Monoclinic SnPbS4 from first principles

SnPbS4 was derived from PbS2 (Pa-3) by replacing 50% of the Pb by Sn in an ordered pattern.

We optimised the atoms and lattice with plane-wave HSE06 in our DFT code, keeping the symmetry. For comparison we relaxed it with r2SCAN (our DFT code) and the machine-learned potential PET-OMat-S.

Computing times, on virtual CPUs of a shared AMD EPYC server
Method | k-points | One run
HSE06 (our DFT code) | 4×4×4 | 67 s on 4 CPUs
HSE06 (VASP) | 3×3×3 | not given
r2SCAN (our DFT code) | 4×4×4 | 57 s on 1 CPU
r2SCAN+rVV10 (our DFT code) | 4×4×4 | 52 s on 1 CPU
OFR2 (VASP) | 4×4×4 | not given
LC-ωPBE (our DFT code) | 2×2×2 | 98 s on 1 CPU
PET-OMat-S | n/a | under 1 s on 1 CPU
One run is the wall time to compute the 12-atom cell from scratch, at fixed geometry with those k-points, plus any analysis of its bands, orbitals and charges, which differs between methods. Semilocal runs correct the energies, forces and stresses of HSE06 (VASP) for a coarse k-mesh, and a single run's time leaves them out.

A machine-learned potential finds that this structure, once disturbed, distorts and gains at least 6 meV per atom. Spin-orbit coupling is left out of the properties listed below, though the crystal holds Pb. The formation energy's elemental references include the S8 molecule.

The crystal is monoclinic (P21/c). Its primitive cell in fractional coordinates:
a, b, c = 6.881, 6.867, 6.875 Å; α, β, γ = 90°, 90°, 91.3°
S 0.4134 0.407 0.4166
S 0.5866 0.593 0.5834
S 0.0866 0.593 0.9166
S 0.9134 0.407 0.0834
S 0.9116 0.0802 0.5905
S 0.0884 0.9198 0.4095
S 0.5884 0.9198 0.0905
S 0.4116 0.0802 0.9095
Sn 0 0 0
Sn 0.5 0 0.5
Pb 0.5 0.5 0
Pb 0 0.5 0.5

Property | Method and value
Band gap (eV) | HSE06 gives 0.75, r2SCAN gives 0.24
Formation energy (eV/atom) | HSE06 gives −0.237, r2SCAN gives −0.309, PET-OMat-S gives −0.246
Volume per atom (Å³) | HSE06 gives 27.07, r2SCAN gives 26.87, PET-OMat-S gives 27.47
Bulk modulus (GPa) | PET-OMat-S gives 39

In HSE06 the gap is indirect; the valence edge is mainly S p and Sn s. LC-ωPBE typically makes a semiconductor's gap 4.5 eV too wide. The hybrid LC-ωPBE in our DFT code disagrees on the band gap, giving 4.76 eV.

At 0 K, PBEsol in our DFT code finds it unstable, with imaginary vibration at the zone centre (down to 76i cm⁻¹).